Crystal record: SrZn2SnSi (I4mm)

SrZn2SnSi was derived from SrZn2GaSi (I4mm) by replacing Ga by Sn.

Method
r2SCAN: meta-GGA DFT (our DFT code), gave the structure
PBEsol: plane-wave DFT (our DFT code), relaxed for itself

Computing times, on virtual CPUs of a shared AMD EPYC server
Method | k-points | One run
r2SCAN (our DFT code) | 9×9×9 | 48 s on 1 CPU
PBEsol (our DFT code) | 9×9×9 | 32 s on 1 CPU
OFR2 (VASP) | 9×9×9 | not given
LAK (VASP) | 9×9×9 | not given
HSE06 (our DFT code) | 7×7×7 | 59 s on 4 CPUs
HSE12s (our DFT code) | 7×7×7 | 64 s on 4 CPUs
One run is the wall time to compute the 5-atom cell from scratch, at fixed geometry with those k-points, plus any analysis of its bands, orbitals and charges, which differs between methods.

A machine-learned potential finds that this structure, once disturbed, distorts and gains at least 7 meV per atom. The plasma energy is the unscreened one, from the bands' slopes on the Fermi surface, which was sampled on a fine grid of its own, and not on the k-mesh. It is not the plasmon's energy, which is shifted by transitions between bands. Among metals that have been measured, Drude fits to optical data mostly come within 10% of such values for simple and noble metals. They are up to about 40% lower for transition metals and their compounds, and lower still for strongly correlated ones. The mean over directions is a root mean square, and can be far from the value in any one direction: here the values in the basal plane and along c differ by a factor of up to 1.6. The product ρλ of resistivity and mean free path follows from the Fermi surface alone, which was sampled on a fine grid of its own, and not on the k-mesh. It assumes one mean free path λ for all electrons, and gives neither ρ nor λ by itself. The smaller it is, the less resistivity a thin film's or wire's surfaces add. As a guide to real films it is rough: among metals that have been measured, fits to resistivity against thickness match it for some, and are larger for most, at times tenfold. The mean over directions is a harmonic one, and can be far from the value in any one direction: here the values in the basal plane and along c differ by a factor of up to 2.0.

Properties
Property | Method and value
Formation energy (eV/atom) | r2SCAN gives −0.331, PBEsol gives −0.319
Volume per atom (Å³) | r2SCAN gives 21.76, PBEsol gives 21.18
Drude plasma energy (mean over directions), in eV | r2SCAN gives 4.01, PBEsol gives 4.11
Resistivity times mean free path, ρλ (mean over directions), in 10⁻¹⁶ Ω m² | r2SCAN gives 27.5, PBEsol gives 24.4

It has no band gap in r2SCAN. It has none in HSE06 or HSE12s either.

Stability
At 0 K, PBEsol finds it unstable, with imaginary vibration at the zone centre (down to 55i cm⁻¹).

Structure
The crystal is tetragonal (I4mm). Its primitive cell in fractional coordinates:
a, b, c = 4.501, 4.501, 6.243 Å; α, β, γ = 111.13°, 68.87°, 90°
Si 0.6267 0.3733 0.7465
Zn 0.7399 0.7601 0.5203
Zn 0.2399 0.2601 0.5203
Sn 0.3816 0.6184 0.2369
Sr 0.0044 0.9956 0.9913